Relaxed structures: ZrTe

In ZrTe, one Zr atom in 18 was replaced by Hf or Pb. All runs used one cell of 36 atoms, in which the atoms and the lattice relaxed.

ZrTe (P63/mmc), relaxed in PBEsol (Quantum ESPRESSO):
{"group": "P6_3/mmc", "cell": {"a": 3.698, "c": 7.857}, "sites": [["Te", "2d", "1/3", "2/3", 0.75], ["Zr", "2a", 0, 0, 0]]}

Hf substituting for Zr in ZrTe (P63/mmc), 1 in 18, relaxed in PBEsol (Quantum ESPRESSO):
{"group": "R-3m", "cell": {"a": 11.084, "c": 23.574}, "sites": [["Hf", "3a", 0, 0, 0], ["Te", "18h", 0.1106, 0.2213, 0.9168], ["Te", "18h", 0.1109, 0.5555, 0.9168], ["Te", "18h", 0.111, 0.5555, 0.2499], ["Zr", "3b", 0, 0, 0.5], ["Zr", "6c", 0, 0, 0.167], ["Zr", "6c", 0, 0, 0.3334], ["Zr", "18f", 0, 0.3327, 0], ["Zr", "18g", 0, 0.3335, 0.5]]}

Pb substituting for Zr in ZrTe (P63/mmc), 1 in 18, relaxed in PBEsol (Quantum ESPRESSO):
{"group": "R-3m", "cell": {"a": 11.201, "c": 23.646}, "sites": [["Pb", "3a", 0, 0, 0], ["Te", "18h", 0.1011, 0.5505, 0.5785], ["Te", "18h", 0.1097, 0.2195, 0.5856], ["Te", "18h", 0.1103, 0.5551, 0.9157], ["Zr", "3b", 0, 0, 0.5], ["Zr", "6c", 0, 0, 0.1656], ["Zr", "6c", 0, 0, 0.331], ["Zr", "18f", 0, 0.3381, 0], ["Zr", "18g", 0, 0.323, 0.5]]}
